Relaxed structures: SrAuCuGe2

Films of SrAuCuGe2 with (100) faces were cut to different thicknesses. Each has the bulk's composition, and bare surfaces. The in-plane lattice was held at the bulk's, and all atoms relaxed.

SrAuCuGe2 (I-4m2), relaxed in r2SCAN+SOC:
{"group": "I-4m2", "cell": {"a": 4.371, "c": 10.415}, "sites": [["Au", "2d", 0, 0.5, 0.75], ["Cu", "2c", 0, 0.5, 0.25], ["Ge", "4e", 0, 0, 0.378], ["Sr", "2a", 0, 0, 0]]}

The (100) surface of SrAuCuGe2 (I-4m2), 4.3 Å film, relaxed in r2SCAN:
10
Lattice="4.3769 0 0 0 10.4266 0 0 0 15.1706" pbc="T T F"
Ge 2.188 1.32 6.298
Ge 2.188 9.153 6.416
Sr 2.188 5.265 6.523
Au 0 7.927 6.74
Cu 0 2.402 6.777
Au 2.188 2.714 8.43
Cu 2.188 7.615 8.394
Sr 0 0.052 8.648
Ge 0 3.939 8.754
Ge 0 6.533 8.873

The (100) surface of SrAuCuGe2 (I-4m2), 4.3 Å film, relaxed in PBEsol:
10
Lattice="4.3408 0 0 0 10.3555 0 0 0 15.1706" pbc="T T F"
Ge 2.17 1.322 6.289
Ge 2.17 9.089 6.397
Sr 2.17 5.222 6.545
Au 0 7.864 6.734
Cu 0 2.392 6.785
Au 2.17 2.686 8.436
Cu 2.17 7.57 8.386
Sr 0 0.045 8.626
Ge 0 3.911 8.774
Ge 0 6.499 8.882

The (100) surface of SrAuCuGe2 (I-4m2), 4.3 Å film, relaxed in r2SCAN+SOC:
10
Lattice="4.3711 0 0 0 10.4146 0 0 0 15.1706" pbc="T T F"
Ge 2.186 1.284 6.23
Sr 2.186 5.331 6.511
Ge 2.186 9.12 6.473
Cu 0 2.377 6.705
Au 0 7.924 6.842
Au 2.186 2.717 8.329
Cu 2.186 7.584 8.466
Sr 0 0.124 8.66
Ge 0 3.912 8.698
Ge 0 6.491 8.94

The (100) surface of SrAuCuGe2 (I-4m2), 6.5 Å film, relaxed in r2SCAN:
15
Lattice="4.3769 0 0 0 10.4266 0 0 0 17.3412" pbc="T T F"
Ge 2.188 1.338 6.232
Ge 2.188 9.25 6.335
Sr 2.188 5.223 6.551
Cu 0 2.382 6.743
Au 0 7.992 6.665
Au 2.188 2.503 8.671
Ge 0 3.888 8.671
Ge 0 6.439 8.671
Cu 2.188 7.794 8.671
Sr 0 10.42 8.671
Cu 0 2.382 10.599
Au 0 7.992 10.677
Sr 2.188 5.223 10.79
Ge 2.188 9.25 11.007
Ge 2.188 1.338 11.11

The (100) surface of SrAuCuGe2 (I-4m2), 6.5 Å film, relaxed in PBEsol:
15
Lattice="4.3408 0 0 0 10.3555 0 0 0 17.3412" pbc="T T F"
Ge 2.17 1.351 6.228
Ge 2.17 9.178 6.361
Sr 2.17 5.187 6.56
Cu 0 2.376 6.748
Au 0 7.922 6.667
Au 2.17 2.469 8.671
Ge 0 3.854 8.671
Ge 0 6.396 8.671
Cu 2.17 7.75 8.671
Sr 0 10.346 8.671
Cu 0 2.376 10.593
Au 0 7.922 10.674
Sr 2.17 5.187 10.781
Ge 2.17 9.178 10.98
Ge 2.17 1.351 11.113

The (100) surface of SrAuCuGe2 (I-4m2), 6.5 Å film, relaxed in r2SCAN+SOC:
15
Lattice="4.3711 0 0 0 10.4146 0 0 0 17.3412" pbc="T T F"
Ge 2.186 1.335 6.24
Ge 2.186 9.22 6.338
Sr 2.186 5.232 6.541
Cu 0 2.382 6.749
Au 0 7.975 6.666
Au 2.186 2.506 8.671
Ge 0 3.887 8.671
Ge 0 6.438 8.671
Cu 2.186 7.792 8.671
Sr 0 10.406 8.671
Cu 0 2.382 10.593
Au 0 7.975 10.675
Sr 2.186 5.232 10.8
Ge 2.186 9.22 11.003
Ge 2.186 1.335 11.101

The (100) surface of SrAuCuGe2 (I-4m2), 8.7 Å film, relaxed in r2SCAN:
20
Lattice="4.3769 0 0 0 10.4266 0 0 0 19.5119" pbc="T T F"
Ge 2.188 1.326 6.103
Ge 2.188 9.203 6.365
Sr 2.188 5.308 6.551
Cu 0 2.31 6.724
Au 0 7.979 6.656
Au 2.188 2.606 8.374
Cu 2.188 7.807 8.534
Sr 0 0 8.699
Ge 0 6.498 8.744
Ge 0 3.884 8.766
Ge 2.188 9.097 10.746
Ge 2.188 1.284 10.768
Sr 2.188 5.213 10.813
Cu 0 2.594 10.978
Au 0 7.819 11.138
Cu 2.188 7.524 12.788
Au 2.188 2.766 12.856
Sr 0 0.095 12.961
Ge 0 3.99 13.147
Ge 0 6.539 13.409

The (100) surface of SrAuCuGe2 (I-4m2), 8.7 Å film, relaxed in PBEsol:
20
Lattice="4.3408 0 0 0 10.3555 0 0 0 19.5119" pbc="T T F"
Ge 2.17 1.357 6.108
Ge 2.17 9.155 6.373
Sr 2.17 5.235 6.58
Au 0 7.92 6.664
Cu 0 2.333 6.754
Au 2.17 2.557 8.419
Cu 2.17 7.748 8.519
Ge 0 6.455 8.749
Sr 0 10.353 8.699
Ge 0 3.843 8.802
Ge 2.17 9.021 10.71
Ge 2.17 1.277 10.763
Sr 2.17 5.175 10.813
Cu 0 2.57 10.993
Au 0 7.735 11.093
Au 2.17 2.742 12.847
Cu 2.17 7.51 12.758
Sr 0 0.057 12.932
Ge 0 3.977 13.138
Ge 0 6.535 13.404

The (100) surface of SrAuCuGe2 (I-4m2), 8.7 Å film, relaxed in r2SCAN+SOC:
20
Lattice="4.3711 0 0 0 10.4146 0 0 0 19.5119" pbc="T T F"
Ge 2.186 1.312 6.104
Ge 2.186 9.173 6.358
Sr 2.186 5.325 6.55
Cu 0 2.302 6.723
Au 0 7.966 6.674
Au 2.186 2.608 8.357
Cu 2.186 7.801 8.543
Sr 0 10.412 8.699
Ge 0 3.88 8.757
Ge 0 6.501 8.761
Ge 2.186 1.294 10.751
Sr 2.186 5.205 10.813
Ge 2.186 9.087 10.755
Cu 0 2.593 10.968
Au 0 7.815 11.155
Au 2.186 2.758 12.838
Cu 2.186 7.509 12.789
Sr 0 0.118 12.961
Ge 0 3.966 13.153
Ge 0 6.519 13.407

The (100) surface of SrAuCuGe2 (I-4m2), 10.9 Å film, relaxed in r2SCAN:
25
Lattice="4.3769 0 0 0 10.4266 0 0 0 21.6825" pbc="T T F"
Ge 2.188 1.329 6.193
Ge 2.188 9.212 6.406
Sr 2.188 5.301 6.513
Au 0 7.983 6.585
Cu 0 2.356 6.729
Au 2.188 2.56 8.513
Ge 0 6.469 8.621
Ge 0 3.906 8.669
Cu 2.188 7.819 8.675
Sr 0 10.418 8.703
Ge 2.188 1.302 10.841
Cu 0 2.599 10.841
Sr 2.188 5.176 10.841
Au 0 7.784 10.841
Ge 2.188 9.193 10.841
Ge 0 3.906 13.013
Cu 2.188 7.819 13.007
Sr 0 10.418 12.98
Ge 0 6.469 13.062
Au 2.188 2.56 13.17
Cu 0 2.356 14.954
Au 0 7.983 15.098
Sr 2.188 5.301 15.169
Ge 2.188 9.212 15.276
Ge 2.188 1.329 15.489

The (100) surface of SrAuCuGe2 (I-4m2), 10.9 Å film, relaxed in PBEsol:
25
Lattice="4.3408 0 0 0 10.3555 0 0 0 21.6825" pbc="T T F"
Ge 2.17 1.353 6.2
Ge 2.17 9.157 6.439
Sr 2.17 5.247 6.54
Au 0 7.918 6.607
Cu 0 2.365 6.752
Au 2.17 2.523 8.538
Ge 0 6.426 8.638
Ge 0 3.873 8.701
Cu 2.17 7.767 8.681
Sr 0 10.342 8.713
Ge 2.17 1.299 10.841
Cu 0 2.58 10.841
Sr 2.17 5.142 10.841
Au 0 7.725 10.841
Ge 2.17 9.115 10.841
Ge 0 3.873 12.981
Ge 0 6.426 13.044
Cu 2.17 7.767 13.002
Sr 0 10.342 12.969
Au 2.17 2.523 13.144
Cu 0 2.365 14.93
Sr 2.17 5.247 15.142
Au 0 7.918 15.076
Ge 2.17 9.157 15.243
Ge 2.17 1.353 15.483

The (100) surface of SrAuCuGe2 (I-4m2), 10.9 Å film, relaxed in r2SCAN+SOC:
25
Lattice="4.3711 0 0 0 10.4146 0 0 0 21.6825" pbc="T T F"
Ge 2.186 1.322 6.196
Ge 2.186 9.182 6.403
Sr 2.186 5.31 6.507
Au 0 7.964 6.605
Cu 0 2.354 6.734
Au 2.186 2.559 8.501
Ge 0 6.464 8.633
Ge 0 3.899 8.673
Cu 2.186 7.811 8.68
Sr 0 10.408 8.702
Ge 2.186 1.316 10.841
Cu 0 2.601 10.841
Sr 2.186 5.168 10.841
Au 0 7.783 10.841
Ge 2.186 9.183 10.841
Ge 0 3.899 13.009
Ge 0 6.464 13.049
Cu 2.186 7.811 13.003
Sr 0 10.408 12.981
Au 2.186 2.559 13.181
Cu 0 2.354 14.949
Au 0 7.964 15.077
Sr 2.186 5.31 15.176
Ge 2.186 9.182 15.28
Ge 2.186 1.322 15.486
